Relaxed structures: Ge3C

In Ge3C, one Ge atom in 36 (site 1 of 12) was replaced by As, In or Sb. All runs used one cell of 48 atoms, in which the atoms and the lattice relaxed.

Ge3C (Cm), relaxed in r2SCAN:
{"group": "Cm", "cell": {"a": 6.295, "b": 3.634, "c": 24.161, "beta": 95.0}, "sites": [["C", "2a", 0.0028, 0, 0.0082], ["C", "2a", 0.1219, 0, 0.3657], ["C", "2a", 0.2527, 0.5, 0.2586], ["C", "2a", 0.4047, 0.5, 0.7142], ["Ge", "2a", 0.0297, 0.5, 0.5897], ["Ge", "2a", 0.0305, 0, 0.091], ["Ge", "2a", 0.1274, 0.5, 0.882], ["Ge", "2a", 0.1495, 0, 0.4482], ["Ge", "2a", 0.1612, 0.5, 0.9835], ["Ge", "2a", 0.2464, 0, 0.7391], ["Ge", "2a", 0.2802, 0.5, 0.3408], ["Ge", "2a", 0.2802, 0, 0.8406], ["Ge", "2a", 0.3771, 0.5, 0.6316], ["Ge", "2a", 0.3778, 0, 0.1328], ["Ge", "2a", 0.411, 0, 0.2339], ["Ge", "2a", 0.4969, 0, 0.4902]]}

Ge3C (started in Cm), relaxed in PBEsol (doubtful: it relaxed to a cell whose proportions differ from the given one's by over 8%):
{"group": "R3m", "cell": {"a": 3.617, "c": 72.419}, "sites": [["C", "3a", 0, 0, 0.0027], ["C", "3a", 0, 0, 0.1216], ["C", "3a", 0, 0, 0.7528], ["C", "3a", 0, 0, 0.9048], ["Ge", "3a", 0, 0, 0.0302], ["Ge", "3a", 0, 0, 0.149], ["Ge", "3a", 0, 0, 0.2462], ["Ge", "3a", 0, 0, 0.2799], ["Ge", "3a", 0, 0, 0.3779], ["Ge", "3a", 0, 0, 0.4116], ["Ge", "3a", 0, 0, 0.4967], ["Ge", "3a", 0, 0, 0.5297], ["Ge", "3a", 0, 0, 0.6275], ["Ge", "3a", 0, 0, 0.6613], ["Ge", "3a", 0, 0, 0.7802], ["Ge", "3a", 0, 0, 0.8773]]}

As substituting for Ge (site 1 of 12) in Ge3C (Cm), 1 in 36, relaxed in r2SCAN:
48
Lattice="-5.4643 -3.1548 -0.0016 5.4697 -3.1642 0.0008 1.8267 1.0547 24.0189" pbc="T T T"
As 0.027 -4.199 0.282
Ge -1.823 -1.056 0.389
Ge 1.819 -1.054 0.39
Ge 0.015 -4.206 2.763
Ge -1.815 -1.049 2.822
Ge 1.829 -1.05 2.823
Ge 1.825 -5.26 3.806
Ge 0.007 -2.112 3.806
Ge 3.662 -2.101 3.8
Ge 1.823 -5.26 6.246
Ge 0.006 -2.113 6.246
Ge 3.66 -2.102 6.243
C -1.814 -3.156 6.856
C 1.83 -3.158 6.855
C 5.474 -3.16 6.858
Ge -1.817 -3.155 8.843
Ge 1.831 -3.158 8.842
Ge 0.004 0.001 8.844
Ge 0.007 -4.211 9.848
Ge -1.82 -1.05 9.851
Ge 1.825 -1.054 9.852
Ge 0.008 -4.21 12.244
Ge 3.65 -4.213 12.247
Ge 1.827 -1.054 12.247
Ge -3.642 -2.104 13.252
Ge 0.002 -2.105 13.253
Ge 3.65 -2.107 13.254
C -3.642 -2.104 15.238
C 0.002 -2.105 15.239
C 3.648 -2.108 15.24
Ge -1.818 -3.157 15.845
Ge 1.826 -3.161 15.834
Ge 0.001 0.001 15.846
C -1.819 -3.158 17.823
C 1.824 -3.161 17.803
C 0 0 17.824
Ge 0.016 -4.205 18.424
Ge 3.636 -4.208 18.422
Ge 1.824 -1.069 18.422
Ge 0.03 -4.197 20.864
Ge 3.627 -4.201 20.856
Ge 1.825 -1.08 20.856
Ge -3.639 -2.144 21.879
Ge -0.032 -2.083 21.88
Ge 3.68 -2.09 21.88
C -0.236 -1.96 23.833
C 3.864 -1.984 23.846
C 1.829 0.772 23.834

As substituting for Ge (site 1 of 12) in Ge3C (Cm), 1 in 36, relaxed in PBEsol (doubtful: it relaxed to a cell whose proportions differ from the given one's by over 8%):
48
Lattice="-5.4383 -3.1398 -0.0004 5.444 -3.1497 0.0002 1.8141 1.0474 24.082" pbc="T T T"
As 0.024 -4.181 0.224
Ge -1.814 -1.049 0.372
Ge 1.813 -1.05 0.372
Ge 0.011 -4.189 2.715
Ge -1.809 -1.046 2.811
Ge 1.817 -1.047 2.812
Ge 1.802 -5.232 3.831
Ge 0.004 -2.116 3.831
Ge 3.65 -2.088 3.826
Ge 1.811 -5.237 6.274
Ge 0.003 -2.106 6.274
Ge 3.641 -2.093 6.272
C -1.809 -3.142 6.872
C 1.819 -3.145 6.87
C 0.002 0.001 6.872
Ge -1.811 -3.141 8.855
Ge 1.822 -3.143 8.853
Ge 0.002 -0.001 8.855
Ge 0.005 -4.192 9.885
Ge 1.815 -1.05 9.891
Ge -1.813 -1.046 9.891
Ge 0.007 -4.191 12.279
Ge 3.631 -4.194 12.283
Ge 1.816 -1.051 12.283
Ge -3.627 -2.096 13.316
Ge -0.001 -2.096 13.316
Ge 3.632 -2.098 13.317
C -3.627 -2.096 15.298
C -0.001 -2.097 15.298
C 3.63 -2.1 15.298
Ge -1.812 -3.144 15.893
Ge 1.815 -3.147 15.879
Ge -0.001 0 15.893
C 1.814 -3.148 17.849
C -1.813 -3.145 17.874
C -0.002 -0.001 17.874
Ge 0.015 -4.187 18.455
Ge 3.616 -4.19 18.452
Ge 1.813 -1.066 18.452
Ge 0.037 -4.174 20.898
Ge 3.604 -4.18 20.892
Ge 1.816 -1.081 20.892
Ge -3.623 -2.14 21.954
Ge -0.038 -2.071 21.954
Ge 3.668 -2.077 21.951
C -0.239 -1.953 23.903
C 3.853 -1.971 23.911
C 1.816 0.767 23.904

In substituting for Ge (site 1 of 12) in Ge3C (Cm), 1 in 36, relaxed in r2SCAN:
48
Lattice="-5.4413 -3.1415 0.0003 5.4413 -3.1415 -0.0001 1.8128 1.0466 24.2581" pbc="T T T"
Ge -1.813 -1.047 0.334
Ge 1.814 -1.047 0.333
In 0 -4.188 0.369
Ge -1.814 -1.047 2.834
Ge 1.814 -1.047 2.834
Ge 0 -4.189 2.959
Ge -3.607 -2.106 3.921
Ge 0 -2.071 3.921
Ge 3.608 -2.106 3.921
Ge -3.615 -2.103 6.361
Ge -0.001 -2.079 6.361
Ge 3.613 -2.103 6.361
C -1.81 -3.145 6.979
C 1.808 -3.145 6.978
C 5.441 -3.137 6.979
Ge -1.809 -3.145 8.964
Ge 1.808 -3.145 8.963
Ge 5.441 -3.136 8.963
Ge 0 -4.189 9.992
Ge -1.815 -1.047 9.977
Ge 1.813 -1.048 9.977
Ge 0 -4.188 12.382
Ge 3.626 -4.188 12.371
Ge 1.813 -1.049 12.371
Ge -3.626 -2.098 13.391
Ge -0.002 -2.092 13.391
Ge 3.627 -2.095 13.391
C -3.627 -2.096 15.378
C -0.001 -2.093 15.378
C 3.627 -2.095 15.378
Ge -1.815 -3.142 15.984
Ge 1.813 -3.142 15.971
Ge -0.001 -0.001 15.984
C 1.813 -3.142 17.941
C -1.814 -3.142 17.963
C -0.001 0 17.963
Ge 0.012 -4.182 18.562
Ge 3.615 -4.182 18.562
Ge 1.813 -1.062 18.562
Ge 0.025 -4.174 20.998
Ge 3.601 -4.174 20.998
Ge 1.813 -1.078 20.998
Ge -3.628 -2.139 22.049
Ge -0.039 -2.072 22.049
Ge 3.666 -2.072 22.048
C -0.161 -2.002 24.017
C 3.788 -2.002 24.016
C 1.813 0.861 24.016

In substituting for Ge (site 1 of 12) in Ge3C (Cm), 1 in 36, relaxed in PBEsol (doubtful: it relaxed to a cell whose proportions differ from the given one's by over 8%):
48
Lattice="-5.416 -3.1269 0 5.4161 -3.1271 0 1.8054 1.0424 24.3263" pbc="T T T"
Ge -1.805 -1.042 0.321
Ge 1.806 -1.042 0.321
In 0.001 -4.169 0.351
Ge -1.807 -1.043 2.821
Ge 1.804 -1.043 2.821
Ge -0.001 -4.17 2.943
Ge -3.59 -2.098 3.948
Ge -0.001 -2.06 3.948
Ge 3.588 -2.098 3.948
Ge -3.598 -2.092 6.393
Ge 0 -2.07 6.393
Ge 3.598 -2.092 6.393
C -1.8 -3.13 6.995
C 1.8 -3.13 6.994
C 5.416 -3.121 6.995
Ge -1.799 -3.131 8.977
Ge 1.799 -3.131 8.976
Ge 5.416 -3.12 8.977
Ge 0 -4.169 10.035
Ge -1.806 -1.042 10.017
Ge 1.805 -1.043 10.017
Ge 0.002 -4.168 12.422
Ge 3.609 -4.168 12.41
Ge 1.806 -1.044 12.41
Ge -3.608 -2.089 13.458
Ge -0.002 -2.08 13.458
Ge 3.611 -2.085 13.458
C -3.609 -2.086 15.44
C -0.001 -2.082 15.44
C 3.611 -2.084 15.44
Ge -1.805 -3.127 16.033
Ge 1.806 -3.127 16.02
Ge 0.001 0 16.033
C -1.804 -3.127 18.016
C 1.806 -3.127 17.993
C 0 0.001 18.016
Ge 0.012 -4.162 18.59
Ge 3.599 -4.162 18.59
Ge 1.806 -1.056 18.59
Ge 0.03 -4.152 21.032
Ge 3.582 -4.152 21.031
Ge 1.806 -1.076 21.031
Ge -3.61 -2.132 22.113
Ge -0.041 -2.061 22.113
Ge 3.652 -2.061 22.113
C -0.157 -1.993 24.082
C 3.769 -1.994 24.081
C 1.806 0.861 24.082

Sb substituting for Ge (site 1 of 12) in Ge3C (Cm), 1 in 36, relaxed in r2SCAN:
48
Lattice="-5.4878 -3.1684 0 5.4878 -3.1684 0 1.8291 1.0561 24.059" pbc="T T T"
Sb 0 -4.224 0.26
Ge -1.829 -1.056 0.38
Ge 1.829 -1.056 0.38
Ge -1.829 -1.056 2.829
Ge 1.829 -1.056 2.829
Ge 0 -4.224 2.904
Ge -3.64 -2.123 3.839
Ge 0 -2.091 3.839
Ge 3.64 -2.123 3.839
Ge -3.657 -2.113 6.283
Ge 0 -2.111 6.283
Ge 3.657 -2.113 6.283
C -1.827 -3.17 6.889
C 1.827 -3.17 6.888
C 5.488 -3.165 6.889
Ge -1.828 -3.169 8.877
Ge 1.828 -3.169 8.876
Ge 5.488 -3.167 8.877
Ge 0 -4.224 9.879
Ge -1.83 -1.056 9.875
Ge 1.829 -1.056 9.875
Ge 0.001 -4.224 12.276
Ge 3.657 -4.224 12.273
Ge 1.829 -1.058 12.273
Ge -3.658 -2.115 13.275
Ge -0.002 -2.111 13.275
Ge 3.66 -2.111 13.275
C -3.658 -2.113 15.261
C -0.001 -2.112 15.261
C 3.659 -2.112 15.261
Ge -1.829 -3.168 15.867
Ge 1.829 -3.168 15.853
Ge 0 0 15.867
C -1.829 -3.168 17.846
C 1.829 -3.168 17.822
C 0 0 17.846
Ge 0.014 -4.216 18.437
Ge 3.645 -4.216 18.437
Ge 1.829 -1.072 18.437
Ge 0.032 -4.206 20.872
Ge 3.626 -4.206 20.872
Ge 1.829 -1.094 20.872
Ge -3.659 -2.167 21.866
Ge -0.048 -2.085 21.866
Ge 3.706 -2.085 21.866
C -0.263 -1.961 23.844
C 3.921 -1.961 23.844
C 1.829 0.753 23.844

Sb substituting for Ge (site 1 of 12) in Ge3C (Cm), 1 in 36, relaxed in PBEsol (doubtful: it relaxed to a cell whose proportions differ from the given one's by over 8%):
48
Lattice="-5.4635 -3.1543 0 5.4635 -3.1544 0 1.821 1.0514 24.1112" pbc="T T T"
Sb 0 -4.206 0.191
Ge -1.821 -1.051 0.373
Ge 1.821 -1.051 0.373
Ge 0 -4.206 2.849
Ge -1.821 -1.051 2.823
Ge 1.821 -1.052 2.823
Ge -3.633 -2.108 3.86
Ge 0 -2.092 3.86
Ge 3.633 -2.108 3.86
Ge 1.82 -5.257 6.305
Ge 0 -2.104 6.305
Ge 3.644 -2.102 6.305
C -1.819 -3.156 6.898
C 1.819 -3.156 6.897
C 5.463 -3.152 6.898
Ge -1.821 -3.155 8.882
Ge 1.821 -3.155 8.881
Ge 0 0 8.882
Ge 0 -4.206 9.909
Ge -1.822 -1.051 9.908
Ge 1.821 -1.052 9.908
Ge 0.002 -4.205 12.303
Ge 3.64 -4.205 12.303
Ge 1.821 -1.054 12.303
Ge -3.642 -2.106 13.331
Ge -0.003 -2.101 13.331
Ge 3.645 -2.101 13.33
C -3.642 -2.105 15.312
C -0.002 -2.102 15.312
C 3.644 -2.102 15.312
Ge -1.821 -3.154 15.905
Ge 1.821 -3.154 15.888
Ge 0 0 15.905
C -1.821 -3.154 17.888
C 1.821 -3.154 17.858
C 0 0 17.888
Ge 0.015 -4.197 18.455
Ge 3.627 -4.197 18.455
Ge 1.821 -1.069 18.455
Ge 0.044 -4.181 20.898
Ge 3.598 -4.181 20.898
Ge 1.821 -1.102 20.898
Ge -3.642 -2.171 21.941
Ge -0.059 -2.069 21.941
Ge 3.701 -2.069 21.94
C -0.286 -1.938 23.906
C 3.929 -1.938 23.906
C 1.821 0.721 23.906
